Monoclinic Ba2MgInAu4Zn4 from first principles

Ba2MgInAu4Zn4 was built from BaMgAu2Zn2 (P-3m1) by replacing 50% of the Mg by In in an ordered pattern.

The geometry is from r2SCAN (500 eV cutoff) under symmetry constraints. Values from PBEsol and the machine-learned potential MACE-MPA-0 follow a separate relaxation.

Computing times, on virtual CPUs of a shared AMD EPYC server
Method | k-points | One run
r2SCAN | 10×10×10 | 4.4 min on 4 CPUs
PBEsol | 10×10×10 | 2.5 min on 4 CPUs
r2SCAN+D4 | 10×10×10 | 4.4 min on 6 CPUs
MACE-MPA-0 | n/a | under 1 s on 1 CPU
One run is the wall time to compute the 12-atom cell from scratch, at fixed geometry with those k-points, plus any analysis of its bands, orbitals and charges, which differs between methods.

The density of states is a broadened average over interpolated bands, and can be 20% or more from the value at the Fermi level itself.

Method | Formation energy (eV/atom) | Volume per atom (Å³) | Bulk modulus (GPa) | Density of states within 0.4 eV of E_F (states/eV per atom)
r2SCAN | −0.508 | 22.79 | n/a | 0.42
PBEsol | −0.454 | 22.13 | n/a | 0.44
MACE-MPA-0 | −0.467 | 23.33 | 48 | n/a

It has no band gap in r2SCAN.

At 0 K, r2SCAN finds no imaginary vibration at the zone centre.

The crystal is monoclinic (C2/m). Its primitive cell in extended XYZ format, in Å:
12
Lattice="-4.5228 0 0 0 7.8339 -0.0081 2.2614 -3.9088 -7.7145" pbc="T T T"
In -2.261 3.921 -3.863
Mg 0 0.004 -3.859
Zn -2.261 6.533 -2.476
Zn 0 2.6 -2.459
Zn 0 -2.592 -5.259
Zn -2.261 1.309 -5.251
Ba 0 0.001 0
Ba 0 0.007 -7.718
Au -2.261 -1.274 -5.274
Au 0 2.598 -5.315
Au 0 5.244 -2.412
Au -2.261 1.282 -2.445